Relaxed structures: MoSi2

In MoSi2, one Si atom in 18 was replaced by Na or Nb. All runs used one cell of 27 atoms, in which the atoms and the lattice relaxed.

Na substituting for Si in MoSi2 (P6222), 1 in 18, relaxed in r2SCAN:
27
Lattice="0 -8.0329 0 6.975 4.0164 0.0138 -2.3118 4.0164 6.5308" pbc="T T T"
Na 0 -6.724 0
Si 2.302 -5.341 0.024
Mo 4.548 -4.067 0.022
Mo 0 -3.924 0
Si 0 -1.364 0
Si 4.637 1.315 0.012
Si 1.111 -0.603 2.132
Si 1.2 -3.341 2.183
Mo 3.491 -1.991 2.204
Si 5.828 -0.697 2.163
Si 3.539 0.631 2.19
Mo 5.824 2.001 2.194
Si 3.434 3.385 2.187
Si 5.815 4.641 2.221
Mo 1.183 2.042 2.285
Si -1.152 -3.392 4.324
Mo 1.172 -1.991 4.34
Mo 3.481 2.042 4.26
Si -1.165 -0.697 4.381
Si 3.552 -0.603 4.413
Si 1.124 0.631 4.355
Mo -1.16 2.001 4.351
Si 1.229 3.385 4.358
Si 3.464 4.692 4.362
Si 0.027 1.315 6.532
Si 2.361 2.692 6.52
Mo 0.115 3.966 6.522

Na substituting for Si in MoSi2 (P6222), 1 in 18, relaxed in PBEsol:
27
Lattice="0 -8.0114 0 6.9555 4.0057 0.0152 -2.304 4.0057 6.5178" pbc="T T T"
Na 0 -6.703 0
Si 2.291 -5.333 0.023
Mo 4.538 -4.057 0.022
Mo 0 -3.914 0
Si 0 -1.35 0
Si 4.625 1.313 0.013
Si 1.115 -0.606 2.133
Si 1.193 -3.332 2.179
Mo 3.481 -1.987 2.199
Si 5.812 -0.693 2.163
Si 3.526 0.633 2.185
Mo 5.807 1.995 2.191
Si 3.428 3.372 2.181
Si 5.801 4.632 2.21
Mo 1.18 2.035 2.278
Si -1.149 -3.38 4.323
Mo 1.17 -1.987 4.334
Si 1.126 0.633 4.348
Mo -1.156 1.995 4.342
Mo 3.472 2.035 4.255
Si -1.161 -0.693 4.37
Si 3.537 -0.606 4.4
Si 1.224 3.372 4.352
Si 3.458 4.679 4.354
Si 0.026 1.313 6.52
Si 2.36 2.679 6.51
Mo 0.113 3.955 6.511

Nb substituting for Si in MoSi2 (P6222), 1 in 18, relaxed in r2SCAN:
27
Lattice="0 -8.0097 0 6.936 4.0048 0.0199 -2.2931 4.0048 6.6196" pbc="T T T"
Nb 0 -6.594 0
Si 2.337 -5.307 0.044
Mo 0 -3.95 0
Si 2.31 -2.693 0.011
Si 0 -1.296 0
Mo 2.353 -0.022 0.009
Si 1.187 -3.324 2.223
Mo 3.465 -1.988 2.223
Si 5.784 -0.722 2.206
Si 1.111 -0.648 2.186
Si 3.523 0.621 2.225
Mo 5.796 1.981 2.223
Si 3.437 3.377 2.213
Mo 1.173 2.016 2.304
Si 5.77 4.62 2.277
Mo 3.47 2.016 4.335
Si -1.127 -3.39 4.363
Mo 1.178 -1.988 4.417
Si -1.141 -0.722 4.434
Si 1.12 0.621 4.415
Mo -1.153 1.981 4.417
Si 1.206 3.377 4.426
Si 3.456 4.686 4.417
Si 3.532 -0.648 4.453
Mo 2.29 -0.022 6.631
Si 2.305 2.702 6.596
Si 2.333 5.316 6.629

Nb substituting for Si in MoSi2 (P6222), 1 in 18, relaxed in PBEsol:
27
Lattice="0 -7.992 0 6.9167 3.996 0.0194 -2.2872 3.996 6.6043" pbc="T T T"
Nb 0 -6.583 0
Si 2.324 -5.302 0.04
Mo 0 -3.94 0
Si 2.303 -2.685 0.011
Si 0 -1.293 0
Mo 2.344 -0.021 0.008
Si 1.18 -3.318 2.217
Mo 3.454 -1.984 2.217
Si 5.769 -0.716 2.202
Si 1.112 -0.647 2.184
Si 3.508 0.623 2.217
Mo 5.778 1.975 2.22
Si 3.429 3.367 2.206
Mo 1.168 2.011 2.298
Si 5.756 4.613 2.263
Mo 3.462 2.011 4.326
Si -1.127 -3.379 4.361
Mo 1.176 -1.984 4.407
Si -1.139 -0.716 4.422
Si 3.518 -0.647 4.44
Si 1.122 0.623 4.406
Mo -1.148 1.975 4.404
Si 1.201 3.367 4.417
Si 3.45 4.674 4.407
Mo 2.286 -0.021 6.616
Si 2.306 2.69 6.584
Si 2.327 5.307 6.613
